Relaxed structures: KBr3

Films of KBr3 with (001) faces were cut to different thicknesses. Each has the bulk's composition, and bare surfaces. The in-plane lattice was held at the bulk's, and all atoms relaxed.

KBr3 (P-1), relaxed in PBEsol (VASP):
{"group": "P-1", "cell": {"a": 6.513, "b": 6.705, "c": 8.148, "alpha": 104.38, "beta": 112.8, "gamma": 101.27}, "sites": [["Br", "2i", 0.0542, 0.7997, 0.2681], ["Br", "2i", 0.2837, 0.2267, 0.044], ["Br", "2i", 0.369, 0.7297, 0.6452], ["K", "2i", 0.4161, 0.2485, 0.6694]]}

The (001) surface of KBr3 (P-1), 7.0 Å film, relaxed in PBEsol (VASP):
8
Lattice="6.5118 -0.0012 0 -1.3052 6.5767 0 0 0 17.9757" pbc="T T F"
Br -0.091 2.634 6.333
Br 2.675 5.791 6.813
K -0.575 5.909 7.051
Br 0.701 2.329 8.724
Br 3.399 5.42 9.252
K 4.675 1.84 10.924
Br 1.425 1.957 11.162
Br 4.191 5.114 11.643

The (001) surface of KBr3 (P-1), 14.0 Å film, relaxed in PBEsol (VASP):
16
Lattice="6.5118 -0.0012 0 -1.3052 6.5767 0 0 0 24.9858" pbc="T T F"
Br 0.194 2.816 6.127
Br 2.988 6.09 6.822
K -0.261 5.998 6.96
Br 0.99 2.388 8.481
Br 3.763 5.335 9.143
Br 1.827 1.799 10.868
K 5.144 1.354 11.294
Br 4.668 4.683 11.452
Br 2.787 0.363 13.533
K 2.311 3.692 13.692
Br 5.628 3.247 14.118
Br 2.386 6.288 15.843
Br -0.047 2.659 16.505
K -0.102 5.626 18.026
Br 3.161 5.533 18.164
Br 0.749 2.231 18.859

The (001) surface of KBr3 (P-1), 21.0 Å film, relaxed in PBEsol (VASP):
24
Lattice="6.5118 -0.0012 0 -1.3052 6.5767 0 0 0 31.996" pbc="T T F"
Br 0.337 2.539 6.028
Br 3.169 5.758 6.654
K -0.075 5.757 6.847
Br 1.17 2.186 8.385
Br 3.942 5.142 9.016
Br 2.042 1.713 10.783
K 5.354 1.247 11.183
Br 4.861 4.589 11.349
Br 2.962 0.319 13.436
K 2.522 3.653 13.648
Br 5.828 3.212 13.984
Br 2.676 6.35 15.715
Br 0.317 2.572 16.281
Br 3.676 5.709 18.012
K 0.471 5.269 18.348
Br 1.336 2.026 18.561
Br 4.643 4.331 20.647
K 5.455 1.097 20.813
Br 2.256 0.632 21.213
Br 5.562 3.778 22.98
Br 3.128 0.159 23.611
K 3.068 3.165 25.149
Br -0.176 3.163 25.342
Br 2.656 6.383 25.968
